Relaxed structures: HfTi5C2N2

In HfTi5C2N2, every Hf atom was replaced by Zr or Nb. Each began in the structure of HfTi5C2N2, and the atoms and the lattice relaxed within its symmetry.

HfTi5C2N2 (C2), relaxed in PBEsol (Quantum ESPRESSO):
{"group": "C2", "cell": {"a": 9.103, "b": 5.286, "c": 5.81, "beta": 122.74}, "sites": [["C", "4c", 0.0911, 0.2442, 0.776], ["Hf", "2b", 0, 0.5822, 0.5], ["N", "4c", 0.0931, 0.7535, 0.2664], ["Ti", "2a", 0, 0.4297, 0], ["Ti", "4c", 0.1589, 0.908, 0.0037], ["Ti", "4c", 0.1617, 0.0884, 0.5014]]}

HfTi5C2N2 (C2), relaxed in vdW-DF2 (SIESTA):
{"group": "C2", "cell": {"a": 9.381, "b": 5.44, "c": 5.974, "beta": 122.62}, "sites": [["C", "4c", 0.0921, 0.2455, 0.7791], ["Hf", "2b", 0, 0.5826, 0.5], ["N", "4c", 0.094, 0.7524, 0.2688], ["Ti", "2a", 0, 0.4274, 0], ["Ti", "4c", 0.16, 0.9089, 0.0042], ["Ti", "4c", 0.1613, 0.0881, 0.5008]]}

ZrTi5C2N2 (C2), relaxed in PBEsol (Quantum ESPRESSO):
{"group": "C2", "cell": {"a": 9.113, "b": 5.31, "c": 5.832, "beta": 122.87}, "sites": [["C", "4c", 0.0912, 0.242, 0.7774], ["N", "4c", 0.0941, 0.7558, 0.2655], ["Ti", "2a", 0, 0.4304, 0], ["Ti", "4c", 0.1588, 0.9067, 0.0027], ["Ti", "4c", 0.1619, 0.0892, 0.5014], ["Zr", "2b", 0, 0.5822, 0.5]]}

ZrTi5C2N2 (C2), relaxed in vdW-DF2 (SIESTA):
{"group": "C2", "cell": {"a": 9.386, "b": 5.472, "c": 6.003, "beta": 122.78}, "sites": [["C", "4c", 0.0918, 0.2425, 0.7812], ["N", "4c", 0.0955, 0.7557, 0.2676], ["Ti", "2a", 0, 0.4287, 0], ["Ti", "4c", 0.1602, 0.9069, 0.0028], ["Ti", "4c", 0.1616, 0.0892, 0.501], ["Zr", "2b", 0, 0.5826, 0.5]]}

NbTi5C2N2 (C2), relaxed in PBEsol (Quantum ESPRESSO):
{"group": "C2", "cell": {"a": 9.043, "b": 5.246, "c": 5.714, "beta": 122.14}, "sites": [["C", "4c", 0.0894, 0.2466, 0.7737], ["N", "4c", 0.0925, 0.7529, 0.2697], ["Nb", "2b", 0, 0.5751, 0.5], ["Ti", "2a", 0, 0.4348, 0], ["Ti", "4c", 0.1599, 0.9094, 0.0017], ["Ti", "4c", 0.1631, 0.0862, 0.5]]}

NbTi5C2N2 (C2), relaxed in vdW-DF2 (SIESTA):
{"group": "C2", "cell": {"a": 9.317, "b": 5.411, "c": 5.884, "beta": 122.2}, "sites": [["C", "4c", 0.0897, 0.2463, 0.7773], ["N", "4c", 0.0935, 0.7534, 0.2715], ["Nb", "2b", 0, 0.5742, 0.5], ["Ti", "2a", 0, 0.4343, 0], ["Ti", "4c", 0.1611, 0.9102, 0.0015], ["Ti", "4c", 0.1632, 0.0858, 0.5004]]}
